Crystal record: Sn4PN7 (R3)

This crystal was built from SnN2 (Pa-3) by replacing 12.5% of the N by P in an ordered pattern.

Our DFT code relaxed the cell in r2SCAN, with our DFT code's soft PAW datasets, plane waves to 500 eV, Gaussian smearing of 0.1 eV. That geometry also served for the hybrid HSE06 (our DFT code). A copy was also relaxed with PBEsol (our DFT code) and the machine-learned potential PET-OMAD-S.

Computing times, on virtual CPUs of a shared Intel Xeon server
Method | k-points | One run
r2SCAN (our DFT code) | 6×6×6 | 2 min on 1 CPU
r2SCAN (VASP) | 6×6×6 | not given
PBEsol (our DFT code) | 6×6×6 | 70 s on 1 CPU
HLE17 (VASP) | 6×6×6 | not given
HSE06 (our DFT code) | 4×4×4 | 3.8 min on 2 CPUs
PET-OMAD-S | n/a | under 1 s on 1 CPU
One run is the wall time to compute the 12-atom cell from scratch, at fixed geometry with those k-points, plus any analysis of its bands, orbitals and charges, which differs between methods.

The formation energy's elemental references include orthorhombic P.

Trigonal, R3 (No. 146, hexagonal axes), with a = 7.492 Å, c = 9.024 Å
P 3a (0, 0, 0.413)
N 3a (0, 0, 0.601), 9b (0.3921, 0.1132, 0.194), 9b (0.2843, 0.2193, 0.137)
Sn 3a (0, 0, 0.002), 9b (0.1764, 0.3509, 0.330)

Property | Method and value
Band gap (eV) | r2SCAN gives 0.84, HSE06 gives 1.43, PBEsol gives 0.35
Formation energy (eV/atom) | r2SCAN gives 0.425, PBEsol gives 0.340, PET-OMAD-S gives 0.305
Volume per atom (Å³) | r2SCAN gives 12.19, PBEsol gives 12.21, PET-OMAD-S gives 12.22
Bulk modulus (GPa) | PET-OMAD-S gives 129
Harmonic-mean electron mass (m_e) | r2SCAN gives 0.433, PBEsol gives 0.385
Harmonic-mean hole mass (m_e) | r2SCAN gives 0.50

In r2SCAN the gap is indirect; the valence edge is mainly N p. In VASP, r2SCAN gives a formation energy of 0.379 eV/atom.

At 0 K, PET-OMAD-S finds no imaginary vibration at the zone centre. In r2SCAN it is unstable against its elements.